Relaxed structures: KNaTa2O6

In KNaTa2O6, one Ta atom in 6 was replaced by Ti, Sn or W. All runs used one cell of 30 atoms, in which the atoms and the lattice relaxed.

Ti substituting for Ta in KNaTa2O6 (Amm2), 1 in 6, spin-polarized, relaxed in r2SCAN:
30
Lattice="0.0004 0 5.5955 7.9365 0 0.0005 -0.0002 8.3891 -2.7977" pbc="T T T"
O 2.014 4.194 -1.275
O 5.935 4.193 -1.272
O 2.062 6.989 -1.273
O 5.905 6.995 -1.279
O 0.039 0 0.123
Ta 1.935 0 0.118
O 3.999 0 0.125
Ti 5.825 0 0.114
Na 3.993 2.728 0.108
K 7.907 2.772 0.121
O 0.013 5.61 0.124
Ta 1.998 5.59 0.118
O 3.972 5.563 0.128
Ta 5.926 5.629 0.117
O 2.062 1.4 1.525
O 5.905 1.394 1.519
O 2.014 4.195 1.523
O 5.935 4.196 1.525
O 2.061 6.987 1.521
O 5.906 6.995 1.528
Na 3.971 0 2.904
K 7.896 0 2.918
O 0.013 2.78 2.921
Ta 1.998 2.799 2.916
O 3.972 2.826 2.926
Ta 5.926 2.76 2.915
K 7.907 5.617 2.919
Na 3.993 5.661 2.906
O 2.061 1.402 4.318
O 5.906 1.394 4.325

Ti substituting for Ta in KNaTa2O6 (Amm2), 1 in 6, spin-polarized, relaxed in PBEsol (doubtful):
30
Lattice="-0.0001 0 5.587 7.9266 0 -0.0002 0.0001 8.3858 -2.7935" pbc="T T T"
O 2.006 4.192 -1.273
O 5.927 4.191 -1.27
O 2.05 6.986 -1.271
O 5.9 6.995 -1.279
O 0.027 0 0.124
Ta 1.933 0 0.118
O 3.989 0 0.125
Ti 5.827 0 0.11
Na 4.008 2.725 0.108
K 7.893 2.769 0.12
O 0.01 5.606 0.124
Ta 1.995 5.588 0.118
O 3.965 5.564 0.128
Ta 5.924 5.628 0.114
O 2.05 1.399 1.522
O 5.9 1.391 1.514
O 2.006 4.194 1.521
O 5.927 4.195 1.523
O 2.048 6.984 1.519
O 5.901 6.994 1.527
Na 3.986 0 2.898
K 7.882 0 2.912
O 0.01 2.78 2.918
Ta 1.995 2.798 2.912
O 3.965 2.822 2.922
Ta 5.924 2.758 2.908
K 7.893 5.616 2.913
Na 4.008 5.66 2.902
O 2.048 1.402 4.312
O 5.901 1.391 4.321

Ti substituting for Ta in KNaTa2O6 (Amm2), 1 in 6, spin-polarized, relaxed in HISS (doubtful):
30
Lattice="0.0003 0 5.5345 7.9085 0 0.0004 -0.0001 8.4036 -2.7673" pbc="T T T"
O 2.02 4.202 -1.264
O 5.954 4.201 -1.263
O 2.079 6.998 -1.261
O 5.9 7.005 -1.265
O 0.061 0 0.12
Ta 1.92 0 0.119
O 4.013 0 0.12
Ti 5.777 0 0.121
Na 3.852 2.741 0.12
K 7.908 2.771 0.12
O 3.98 5.55 0.12
O 0.024 5.623 0.119
Ta 1.976 5.601 0.119
Ta 5.892 5.587 0.12
O 2.079 1.405 1.506
O 5.9 1.399 1.502
O 2.02 4.202 1.503
O 5.954 4.203 1.504
O 2.079 6.998 1.5
O 5.9 7.005 1.506
Na 3.847 0 2.887
K 7.882 0 2.887
O 0.025 2.781 2.887
Ta 1.976 2.802 2.886
Ta 5.892 2.817 2.887
O 3.98 2.854 2.887
K 7.908 5.633 2.887
Na 3.852 5.663 2.888
O 2.079 1.405 4.267
O 5.9 1.398 4.273

Sn substituting for Ta in KNaTa2O6 (Amm2), 1 in 6, spin-polarized, relaxed in r2SCAN:
30
Lattice="0.0001 0 5.632 7.9606 0 0.0001 0 8.451 -2.816" pbc="T T T"
O 1.995 4.225 -1.286
O 5.94 4.226 -1.286
O 2.035 7.034 -1.277
O 5.903 7.002 -1.26
O 0.055 0 0.122
Ta 2.022 0 0.122
O 3.939 0 0.121
Sn 5.966 0 0.122
Na 4.036 2.805 0.121
K 7.951 2.807 0.122
O 0.001 5.623 0.121
Ta 2.01 5.63 0.122
O 3.964 5.561 0.122
Ta 5.954 5.647 0.122
O 2.035 1.417 1.539
O 1.995 4.226 1.53
O 5.94 4.225 1.53
O 2.035 7.034 1.52
O 5.903 7.001 1.503
O 5.903 1.449 1.556
Na 4.024 0 2.938
K 7.952 0 2.938
O 0.001 2.828 2.938
Ta 2.01 2.821 2.938
Ta 5.954 2.804 2.938
O 3.964 2.89 2.938
Na 4.036 5.646 2.937
K 7.951 5.644 2.938
O 2.035 1.417 4.336
O 5.903 1.45 4.319

Sn substituting for Ta in KNaTa2O6 (Amm2), 1 in 6, spin-polarized, relaxed in PBEsol:
30
Lattice="0 0 5.6305 7.9587 0 0.0001 0 8.4491 -2.8152" pbc="T T T"
O 1.993 4.224 -1.286
O 5.944 4.225 -1.286
O 2.031 7.032 -1.276
O 5.908 6.997 -1.258
O 0.06 0 0.122
Ta 2.019 0 0.121
O 3.936 0 0.122
Sn 5.966 0 0.122
Na 4.027 2.808 0.121
K 7.951 2.808 0.122
O 0.002 5.618 0.122
Ta 2.005 5.629 0.121
O 3.964 5.556 0.122
Ta 5.953 5.642 0.122
O 2.031 1.417 1.539
O 1.993 4.225 1.53
O 5.944 4.225 1.529
O 2.031 7.032 1.52
O 5.907 6.997 1.502
O 5.908 1.452 1.557
Na 4.017 0 2.936
K 7.951 0 2.937
O 0.002 2.831 2.937
Ta 2.005 2.82 2.937
Ta 5.953 2.807 2.937
O 3.964 2.893 2.937
Na 4.027 5.641 2.936
K 7.951 5.641 2.937
O 2.031 1.417 4.335
O 5.907 1.452 4.317

W substituting for Ta in KNaTa2O6 (Amm2), 1 in 6, relaxed in r2SCAN:
{"group": "Cmm2", "cell": {"a": 5.596, "b": 16.789, "c": 7.907}, "sites": [["K", "2b", 0, 0.5, 0.0003], ["K", "4e", 0, 0.1668, 0.0005], ["Na", "2b", 0, 0.5, 0.5007], ["Na", "4e", 0, 0.1675, 0.5013], ["O", "2a", 0, 0, 0.005], ["O", "2a", 0, 0, 0.4956], ["O", "4c", 0.25, 0.25, 0.2569], ["O", "4c", 0.25, 0.25, 0.7425], ["O", "4e", 0, 0.3336, 0.0004], ["O", "4e", 0, 0.3361, 0.4993], ["O", "8f", 0.2459, 0.0815, 0.2538], ["O", "8f", 0.2493, 0.0831, 0.7457], ["Ta", "2a", 0, 0, 0.7466], ["Ta", "4e", 0, 0.3335, 0.2527], ["Ta", "4e", 0, 0.3335, 0.7478], ["W", "2a", 0, 0, 0.2513]]}

W substituting for Ta in KNaTa2O6 (Amm2), 1 in 6, relaxed in PBEsol:
{"group": "Cmm2", "cell": {"a": 5.592, "b": 16.778, "c": 7.903}, "sites": [["K", "2b", 0, 0.5, 0.0003], ["K", "4e", 0, 0.1668, 0.0006], ["Na", "2b", 0, 0.5, 0.5013], ["Na", "4e", 0, 0.1677, 0.5013], ["O", "2a", 0, 0, 0.0048], ["O", "2a", 0, 0, 0.4954], ["O", "4c", 0.25, 0.25, 0.2561], ["O", "4c", 0.25, 0.25, 0.7432], ["O", "4e", 0, 0.3337, 0.0004], ["O", "4e", 0, 0.336, 0.4993], ["O", "8f", 0.2458, 0.0815, 0.2532], ["O", "8f", 0.2493, 0.0831, 0.7461], ["Ta", "2a", 0, 0, 0.7471], ["Ta", "4e", 0, 0.3335, 0.2523], ["Ta", "4e", 0, 0.3335, 0.748], ["W", "2a", 0, 0, 0.2512]]}
